Relaxed structures: Co7Ag5Cu2

The amount of Au in Co7Ag5Cu2 was varied, by putting it in place of one Cu atom (site 1 of 2) in cells of 42 and 28 atoms. In each cell the atoms and the lattice relaxed.

Au substituting for Cu (site 1 of 2) in Co7Ag5Cu2 (P3m1), 16.7% Au, spin-polarized, relaxed in PBEsol:
{"group": "P31m", "cell": {"a": 4.579, "c": 30.236}, "sites": [["Ag", "1a", 0, 0, 0.3058], ["Ag", "1a", 0, 0, 0.609], ["Ag", "1a", 0, 0, 0.7593], ["Ag", "2b", "1/3", "2/3", 0.3059], ["Ag", "2b", "1/3", "2/3", 0.6107], ["Ag", "2b", "1/3", "2/3", 0.7588], ["Ag", "3c", 0, 0.3333, 0.9694], ["Ag", "3c", 0, 0.3349, 0.3888], ["Au", "1a", 0, 0, 0.4677], ["Co", "1a", 0, 0, 0.0446], ["Co", "1a", 0, 0, 0.1699], ["Co", "1a", 0, 0, 0.8942], ["Co", "2b", "1/3", "2/3", 0.0446], ["Co", "2b", "1/3", "2/3", 0.17], ["Co", "2b", "1/3", "2/3", 0.8942], ["Co", "3c", 0, 0.3303, 0.6845], ["Co", "3c", 0, 0.333, 0.2308], ["Co", "3c", 0, 0.3334, 0.1054], ["Co", "3c", 0, 0.3337, 0.8343], ["Cu", "2b", "1/3", "2/3", 0.467], ["Cu", "3c", 0, 0.3461, 0.5359]]}

Au substituting for Cu (site 1 of 2) in Co7Ag5Cu2 (P3m1), 25% Au, spin-polarized, relaxed in PBEsol:
28
Lattice="2.6501 0 0 -1.325 2.295 0 0 0 60.6291" pbc="T T T"
Co 0 1.53 1.183
Co 1.325 0.765 3.023
Co 0 1.53 4.973
Co 1.325 0.765 6.812
Ag 0 1.53 9.081
Ag 1.325 0.765 11.59
Au 0 1.53 14.178
Cu 1.325 0.765 16.455
Ag 0 1.53 18.691
Co 1.325 0.765 20.936
Ag 0 1.53 23.185
Co 1.325 0.765 25.459
Co 0 1.53 27.269
Ag 1.325 0.765 29.544
Co 0 1.53 31.814
Co 1.325 0.765 33.654
Co 0 1.53 35.604
Co 1.325 0.765 37.443
Ag 0 1.53 39.712
Ag 1.325 0.765 42.229
Cu 0 1.53 44.474
Cu 1.325 0.765 46.436
Ag 0 1.53 48.685
Co 1.325 0.765 50.932
Ag 0 1.53 53.182
Co 1.325 0.765 55.457
Co 0 1.53 57.267
Ag 1.325 0.765 59.542
